Relaxed structures: HfTaC2

One point defect at a time was put into HfTaC2: Hf vacancy; Ta-on-Hf antisite; Ta vacancy. The perfect cell has 28 atoms. Its lattice was held, and the atoms relaxed.

A neutral Hf vacancy in HfTaC2 (R-3m), 28-atom cell, relaxed in PBE:
{"group": "R-3", "cell": {"a": 8.511, "c": 15.826}, "sites": [["C", "6c", 0, 0, 0.2459], ["C", "18f", 0.0448, 0.8077, 0.4191], ["C", "18f", 0.0487, 0.8053, 0.9105], ["Hf", "18f", 0.0493, 0.8062, 0.6668], ["Ta", "3b", 0, 0, 0.5], ["Ta", "18f", 0.0495, 0.8171, 0.1624]]}

A neutral Ta-on-Hf antisite in HfTaC2 (R-3m), 28-atom cell, relaxed in PBE:
{"group": "R-3", "cell": {"a": 8.511, "c": 15.826}, "sites": [["C", "6c", 0, 0, 0.2467], ["C", "18f", 0.0463, 0.8121, 0.9146], ["C", "18f", 0.0477, 0.8094, 0.4198], ["Hf", "18f", 0.048, 0.8093, 0.6666], ["Ta", "3a", 0, 0, 0], ["Ta", "3b", 0, 0, 0.5], ["Ta", "18f", 0.0463, 0.8085, 0.1666]]}

A neutral Ta vacancy in HfTaC2 (R-3m), 28-atom cell, relaxed in PBE:
{"group": "R-3", "cell": {"a": 8.511, "c": 15.826}, "sites": [["C", "6c", 0, 0, 0.251], ["C", "18f", 0.045, 0.8074, 0.4132], ["C", "18f", 0.0501, 0.7986, 0.9186], ["Hf", "3b", 0, 0, 0.5], ["Hf", "18f", 0.0508, 0.8161, 0.1629], ["Ta", "18f", 0.0511, 0.8065, 0.6671]]}
